Relaxed structures: BaS

Biaxial strain was applied to BaS in the (111) plane. Positive strain is tensile. The atoms and the rest of the lattice relaxed, so that the only stress is the imposed one.

BaS (Fm-3m), -1.5% biaxial strain in the (111) plane, relaxed in PBEsol (Quantum ESPRESSO):
{"group": "R-3m", "cell": {"a": 4.417, "c": 11.14}, "sites": [["Ba", "3a", 0, 0, 0], ["S", "3b", 0, 0, 0.5]]}

BaS (Fm-3m), -1.5% biaxial strain in the (111) plane, relaxed in PBE (VASP):
{"group": "R-3m", "cell": {"a": 4.476, "c": 11.276}, "sites": [["Ba", "3a", 0, 0, 0], ["S", "3b", 0, 0, 0.5]]}

BaS (Fm-3m), -0.75% biaxial strain in the (111) plane, relaxed in PBEsol (Quantum ESPRESSO):
{"group": "R-3m", "cell": {"a": 4.45, "c": 11.062}, "sites": [["Ba", "3a", 0, 0, 0], ["S", "3b", 0, 0, 0.5]]}

BaS (Fm-3m), -0.75% biaxial strain in the (111) plane, relaxed in PBE (VASP):
{"group": "R-3m", "cell": {"a": 4.51, "c": 11.204}, "sites": [["Ba", "3a", 0, 0, 0], ["S", "3b", 0, 0, 0.5]]}

BaS (Fm-3m), +0.75% biaxial strain in the (111) plane, relaxed in PBEsol (Quantum ESPRESSO):
{"group": "R-3m", "cell": {"a": 4.518, "c": 10.904}, "sites": [["Ba", "3a", 0, 0, 0], ["S", "3b", 0, 0, 0.5]]}

BaS (Fm-3m), +0.75% biaxial strain in the (111) plane, relaxed in PBE (VASP):
{"group": "R-3m", "cell": {"a": 4.578, "c": 11.056}, "sites": [["Ba", "3a", 0, 0, 0], ["S", "3b", 0, 0, 0.5]]}

BaS (Fm-3m), +1.5% biaxial strain in the (111) plane, relaxed in PBEsol (Quantum ESPRESSO):
{"group": "R-3m", "cell": {"a": 4.551, "c": 10.823}, "sites": [["Ba", "3a", 0, 0, 0], ["S", "3b", 0, 0, 0.5]]}

BaS (Fm-3m), +1.5% biaxial strain in the (111) plane, relaxed in PBE (VASP):
{"group": "R-3m", "cell": {"a": 4.612, "c": 10.982}, "sites": [["Ba", "3a", 0, 0, 0], ["S", "3b", 0, 0, 0.5]]}

BaS (Fm-3m), +1.5% biaxial strain in the (111) plane, other dimensions held, relaxed in PBEsol (Quantum ESPRESSO):
{"group": "R-3m", "cell": {"a": 4.551, "c": 10.983}, "sites": [["Ba", "3a", 0, 0, 0], ["S", "3b", 0, 0, 0.5]]}

BaS (Fm-3m), +1.5% biaxial strain in the (111) plane, other dimensions held, relaxed in PBE (VASP):
{"group": "R-3m", "cell": {"a": 4.612, "c": 11.131}, "sites": [["Ba", "3a", 0, 0, 0], ["S", "3b", 0, 0, 0.5]]}
